Relaxed structures: CaAu4In2Sn

In CaAu4In2Sn, every Au atom was replaced by Ni, Cu or Pt. Each began in the structure of CaAu4In2Sn, and the atoms and the lattice relaxed within its symmetry.

CaAu4In2Sn (R-3m), relaxed in HSEsol+SOC (doubtful: it relaxed to a cell whose proportions differ from the given one's by over 8%):
{"group": "R-3m", "cell": {"a": 4.63, "c": 27.392}, "sites": [["Au", "6c", 0, 0, 0.1161], ["Au", "6c", 0, 0, 0.3944], ["Ca", "3a", 0, 0, 0], ["In", "6c", 0, 0, 0.2599], ["Sn", "3b", 0, 0, 0.5]]}

CaNi4In2Sn (R-3m), unstable to distortion according to a learned potential, relaxed in HSE06:
{"group": "R-3m", "cell": {"a": 4.396, "c": 24.11}, "sites": [["Ca", "3a", 0, 0, 0], ["In", "6c", 0, 0, 0.249], ["Ni", "6c", 0, 0, 0.1297], ["Ni", "6c", 0, 0, 0.3982], ["Sn", "3b", 0, 0, 0.5]]}

CaCu4In2Sn (R-3m), unstable to distortion according to a learned potential, relaxed in HSEsol+SOC:
{"group": "R-3m", "cell": {"a": 4.39, "c": 27.511}, "sites": [["Ca", "3a", 0, 0, 0], ["Cu", "6c", 0, 0, 0.1134], ["Cu", "6c", 0, 0, 0.4066], ["In", "6c", 0, 0, 0.2543], ["Sn", "3b", 0, 0, 0.5]]}

CaPt4In2Sn (R-3m), unstable to distortion according to a learned potential, relaxed in HSEsol+SOC:
{"group": "R-3m", "cell": {"a": 4.671, "c": 22.909}, "sites": [["Ca", "3a", 0, 0, 0], ["In", "6c", 0, 0, 0.2576], ["Pt", "6c", 0, 0, 0.1336], ["Pt", "6c", 0, 0, 0.3873], ["Sn", "3b", 0, 0, 0.5]]}

CaPt4In2Sn (R-3m), held on the lattice of CaAu4In2Sn, relaxed in PBEsol:
{"group": "R-3m", "cell": {"a": 4.788, "c": 25.194}, "sites": [["Ca", "3a", 0, 0, 0], ["In", "6c", 0, 0, 0.2536], ["Pt", "6c", 0, 0, 0.1379], ["Pt", "6c", 0, 0, 0.3973], ["Sn", "3b", 0, 0, 0.5]]}

CaPt4In2Sn (R-3m), held on the lattice of CaAu4In2Sn, relaxed in HSEsol+SOC (doubtful: it relaxed to a cell whose proportions differ from the given one's by over 8%):
{"group": "R-3m", "cell": {"a": 4.629, "c": 27.397}, "sites": [["Ca", "3a", 0, 0, 0], ["In", "6c", 0, 0, 0.248], ["Pt", "6c", 0, 0, 0.1386], ["Pt", "6c", 0, 0, 0.4056], ["Sn", "3b", 0, 0, 0.5]]}
